Relaxed structures: CuH

Biaxial strain was applied to CuH in the (0001) plane. Positive strain is tensile. The atoms and the rest of the lattice relaxed, so that the only stress is the imposed one.

CuH (P63mc), relaxed in LDA (VASP):
{"group": "P6_3mc", "cell": {"a": 2.791, "c": 4.435}, "sites": [["Cu", "2b", "1/3", "2/3", 0.5038], ["H", "2b", "1/3", "2/3", 0.1212]]}

CuH (P63mc), -2.4% biaxial strain in the (0001) plane, relaxed in PBEsol (GPAW):
{"group": "P6_3mc", "cell": {"a": 2.761, "c": 4.632}, "sites": [["Cu", "2b", "1/3", "2/3", 0.4984], ["H", "2b", "1/3", "2/3", 0.1266]]}

CuH (P63mc), -2.4% biaxial strain in the (0001) plane, relaxed in LDA (VASP):
{"group": "P6_3mc", "cell": {"a": 2.725, "c": 4.57}, "sites": [["Cu", "2b", "1/3", "2/3", 0.4984], ["H", "2b", "1/3", "2/3", 0.1266]]}

CuH (P63mc), -1.2% biaxial strain in the (0001) plane, relaxed in PBEsol (GPAW) (doubtful):
{"group": "P6_3mc", "cell": {"a": 2.795, "c": 4.564}, "sites": [["Cu", "2b", "1/3", "2/3", 0.5011], ["H", "2b", "1/3", "2/3", 0.1239]]}

CuH (P63mc), -1.2% biaxial strain in the (0001) plane, relaxed in LDA (VASP):
{"group": "P6_3mc", "cell": {"a": 2.758, "c": 4.502}, "sites": [["Cu", "2b", "1/3", "2/3", 0.5011], ["H", "2b", "1/3", "2/3", 0.1239]]}

CuH (P63mc), +1.2% biaxial strain in the (0001) plane, relaxed in PBEsol (GPAW) (doubtful):
{"group": "P6_3mc", "cell": {"a": 2.863, "c": 4.431}, "sites": [["Cu", "2b", "1/3", "2/3", 0.5064], ["H", "2b", "1/3", "2/3", 0.1186]]}

CuH (P63mc), +1.2% biaxial strain in the (0001) plane, relaxed in LDA (VASP):
{"group": "P6_3mc", "cell": {"a": 2.825, "c": 4.368}, "sites": [["Cu", "2b", "1/3", "2/3", 0.5066], ["H", "2b", "1/3", "2/3", 0.1184]]}

CuH (P63mc), +2.4% biaxial strain in the (0001) plane, relaxed in PBEsol (GPAW):
{"group": "P6_3mc", "cell": {"a": 2.897, "c": 4.365}, "sites": [["Cu", "2b", "1/3", "2/3", 0.5092], ["H", "2b", "1/3", "2/3", 0.1158]]}

CuH (P63mc), +2.4% biaxial strain in the (0001) plane, relaxed in LDA (VASP):
{"group": "P6_3mc", "cell": {"a": 2.859, "c": 4.3}, "sites": [["Cu", "2b", "1/3", "2/3", 0.5096], ["H", "2b", "1/3", "2/3", 0.1154]]}

CuH (P63mc), +2.4% biaxial strain in the (0001) plane, other dimensions held, relaxed in PBEsol (GPAW) (doubtful):
{"group": "P6_3mc", "cell": {"a": 2.897, "c": 4.496}, "sites": [["Cu", "2b", "1/3", "2/3", 0.5057], ["H", "2b", "1/3", "2/3", 0.1193]]}

CuH (P63mc), +2.4% biaxial strain in the (0001) plane, other dimensions held, relaxed in LDA (VASP):
{"group": "P6_3mc", "cell": {"a": 2.859, "c": 4.434}, "sites": [["Cu", "2b", "1/3", "2/3", 0.5059], ["H", "2b", "1/3", "2/3", 0.1191]]}
